Relaxed structures: Hf2Ni2Au

Films of Hf2Ni2Au with (100) faces were cut to different thicknesses. Each has the bulk's composition, and bare surfaces. Indices refer to the conventional cell of the ordered crystal (P4/mbm). The in-plane lattice was held at the bulk's, and all atoms relaxed.

Hf2Ni2Au (P4/mbm), relaxed in r2SCAN (VASP):
{"group": "P4/mbm", "cell": {"a": 6.964, "c": 3.245}, "sites": [["Au", "2b", 0, 0, 0.5], ["Hf", "4g", 0.1717, 0.6717, 0], ["Ni", "4h", 0.1249, 0.3751, 0.5]]}

Hf2Ni2Au (P4/mbm), relaxed in PBEsol (Quantum ESPRESSO):
{"group": "P4/mbm", "cell": {"a": 6.922, "c": 3.24}, "sites": [["Au", "2b", 0, 0, 0.5], ["Hf", "4g", 0.1723, 0.6723, 0], ["Ni", "4h", 0.1248, 0.3752, 0.5]]}

The (100) surface of Hf2Ni2Au (P4/mbm), 3.5 Å film, relaxed in r2SCAN (VASP):
5
Lattice="6.964 0 0 0 3.2446 0 0 0 15.3814" pbc="T T F"
Ni 2.643 1.622 6.664
Hf 4.737 0 6.856
Au 0 1.622 7.691
Hf 2.227 0 8.525
Ni 4.321 1.622 8.717

The (100) surface of Hf2Ni2Au (P4/mbm), 3.5 Å film, relaxed in PBEsol (Quantum ESPRESSO):
5
Lattice="6.9209 0 0 0 3.2413 0 0 0 15.3814" pbc="T T F"
Ni 2.603 1.621 6.701
Hf 4.71 0 6.84
Au 0 1.621 7.691
Hf 2.211 0 8.542
Ni 4.318 1.621 8.68

The (100) surface of Hf2Ni2Au (P4/mbm), 6.9 Å film, relaxed in r2SCAN (VASP):
10
Lattice="6.964 0 0 0 3.2446 0 0 0 18.8384" pbc="T T F"
Hf 4.688 0 6.702
Ni 2.59 1.622 6.794
Au 0.009 1.622 7.723
Ni 4.361 1.622 8.514
Hf 2.28 0 8.845
Hf 5.762 0 9.994
Ni 0.879 1.622 10.325
Au 3.491 1.622 11.115
Ni 6.072 1.622 12.045
Hf 1.206 0 12.136

The (100) surface of Hf2Ni2Au (P4/mbm), 6.9 Å film, relaxed in PBEsol (Quantum ESPRESSO):
10
Lattice="6.9209 0 0 0 3.2413 0 0 0 18.8384" pbc="T T F"
Hf 4.658 0 6.704
Ni 2.57 1.621 6.812
Au 0.011 1.621 7.744
Ni 4.339 1.621 8.512
Hf 2.264 0 8.848
Hf 5.725 0 9.99
Ni 0.878 1.621 10.326
Au 3.472 1.621 11.094
Ni 6.031 1.621 12.027
Hf 1.197 0 12.134

The (100) surface of Hf2Ni2Au (P4/mbm), 10.4 Å film, relaxed in r2SCAN (VASP):
15
Lattice="6.964 0 0 0 3.2446 0 0 0 22.2954" pbc="T T F"
Hf 4.637 0 6.702
Ni 2.533 1.622 6.79
Au 6.923 1.622 7.701
Ni 4.301 1.622 8.525
Hf 2.241 0 8.857
Hf 5.759 0 9.966
Ni 0.888 1.622 10.301
Au 3.482 1.622 11.148
Ni 6.076 1.622 11.995
Hf 1.205 0 12.329
Hf 4.723 0 13.438
Ni 2.663 1.622 13.77
Au 0.041 1.622 14.595
Ni 4.431 1.622 15.506
Hf 2.327 0 15.594

The (100) surface of Hf2Ni2Au (P4/mbm), 10.4 Å film, relaxed in PBEsol (Quantum ESPRESSO):
15
Lattice="6.9209 0 0 0 3.2413 0 0 0 22.2954" pbc="T T F"
Hf 4.606 0 6.718
Ni 2.515 1.621 6.82
Au 6.879 1.621 7.728
Ni 4.275 1.621 8.537
Hf 2.219 0 8.871
Hf 5.718 0 9.968
Ni 0.883 1.621 10.31
Au 3.46 1.621 11.148
Ni 6.038 1.621 11.985
Hf 1.203 0 12.327
Hf 4.702 0 13.425
Ni 2.646 1.621 13.759
Au 0.041 1.621 14.568
Ni 4.406 1.621 15.475
Hf 2.315 0 15.578
